Pd2Au3Cd2Si3 (P2/m)

Pd2Au3Cd2Si3 was modelled from Pd2Au3In2Sn3 (P2/m; itself made from Au3In2 by substitution) by replacing Sn by Si, then replacing In by Cd.

How was it computed?
Structure relaxed by PBEsol in the program VASP. Relaxed separately: the machine-learned potential PET-OMat-S.

Computing times, on virtual CPUs of a shared server
Method | k-points | One run
PBEsol (VASP) | 6×11×3 | 2.8 min on 2 CPUs
PET-OMat-S | n/a | under 1 s on 1 CPU
One run is the wall time to compute the 10-atom cell from scratch, at fixed geometry with those k-points, plus any analysis of its bands, orbitals and charges, which differs between methods.

A machine-learned potential finds that this structure, once disturbed, distorts and gains at least 8 meV per atom. The density of states is a broadened average over interpolated bands, and can be 20% or more from the value at the Fermi level itself. In a related crystal, the density of states at E_F still moved on a denser k-mesh.

Where are the atoms?
The crystal is monoclinic, P2/m (No. 10), with a = 6.270 Å, b = 2.822 Å, c = 9.931 Å, β = 102.8°. Its sites are Pd 2m (0.494, 0, 0.286); Cd 2n (0.138, 1/2, 0.768); Si 2n (0.380, 1/2, 0.080), 1h (1/2, 1/2, 1/2); Au 2m (0.165, 0, 0.436), 1a (0, 0, 0).

What is known of its stability?
At 0 K, PET-OMat-S finds it unstable, with imaginary vibration in a supercell of 80 atoms (down to 52i cm⁻¹).

What does the calculation predict?
Method | Formation energy (eV/atom) | Volume per atom (Å³) | Bulk modulus (GPa) | Density of states at E_F (states/eV per atom)
PBEsol | −0.186 | 17.14 | n/a | 0.35
PET-OMat-S | −0.165 | 17.98 | 104 | n/a

It has no band gap in PBEsol.